Relaxed structures: Ta

Films of Ta with (110) faces were cut to different thicknesses. Each has the bulk's composition, and bare surfaces. The in-plane lattice was held at the bulk's, and all atoms relaxed.

The (110) surface of Ta (Im-3m), 4.7 Å film, relaxed in PBE (GPAW):
2
Lattice="2.8742 0 0 -0.9581 2.7098 0 0 0 15.3467" pbc="T T F"
Ta 0.958 1.355 6.599
Ta 0 0 8.748

The (110) surface of Ta (Im-3m), 9.4 Å film, relaxed in PBE (GPAW):
4
Lattice="2.8742 0 0 -0.9581 2.7098 0 0 0 20.04" pbc="T T F"
Ta 0.958 1.355 6.604
Ta 0 0 8.847
Ta 0.958 1.355 11.193
Ta 0 0 13.436

The (110) surface of Ta (Im-3m), 14.1 Å film, relaxed in PBE (GPAW):
6
Lattice="2.8742 0 0 -0.9581 2.7098 0 0 0 24.7334" pbc="T T F"
Ta 0.958 1.355 6.597
Ta 0 0 8.846
Ta 0.958 1.355 11.196
Ta 0 0 13.538
Ta 0.958 1.355 15.887
Ta 0 0 18.136

The (110) surface of Ta (Im-3m), 18.8 Å film, relaxed in PBE (GPAW):
8
Lattice="2.8742 0 0 -0.9581 2.7098 0 0 0 29.4268" pbc="T T F"
Ta 0.958 1.355 6.594
Ta 0 0 8.842
Ta 0.958 1.355 11.186
Ta 0 0 13.541
Ta 0.958 1.355 15.885
Ta 0 0 18.241
Ta 0.958 1.355 20.585
Ta 0 0 22.833
